Relaxed structures: InN

One point defect at a time was put into InN: In vacancy; C interstitial. The perfect cell has 32 atoms. Its lattice was held, and the atoms relaxed.

A neutral In vacancy in InN (Fm-3m), 32-atom cell, relaxed in PBEsol (VASP):
{"group": "Im-3m", "cell": {"a": 9.3}, "sites": [["In", "6b", 0, 0, 0.5], ["In", "24h", 0, 0.246, 0.246], ["N", "8c", 0.25, 0.25, 0.25], ["N", "12d", 0, 0.25, 0.5], ["N", "12e", 0, 0, 0.2668]]}

A neutral C interstitial in InN (Fm-3m), 32-atom cell, relaxed in PBEsol (VASP):
{"group": "R3m", "cell": {"a": 13.153, "c": 8.054}, "sites": [["C", "3a", 0, 0, 0.5753], ["In", "3a", 0, 0, 0.0006], ["In", "9b", 0.0881, 0.1761, 0.6792], ["In", "9b", 0.1667, 0.3334, 0.3337], ["In", "9b", 0.1769, 0.0885, 0.3209], ["In", "18c", 0.0001, 0.2509, 0.0008], ["N", "3a", 0, 0, 0.4172], ["N", "9b", 0.0013, 0.5007, 0.4993], ["N", "9b", 0.0853, 0.1706, 0.161], ["N", "9b", 0.1729, 0.0865, 0.8441], ["N", "18c", 0.085, 0.4173, 0.1647]]}
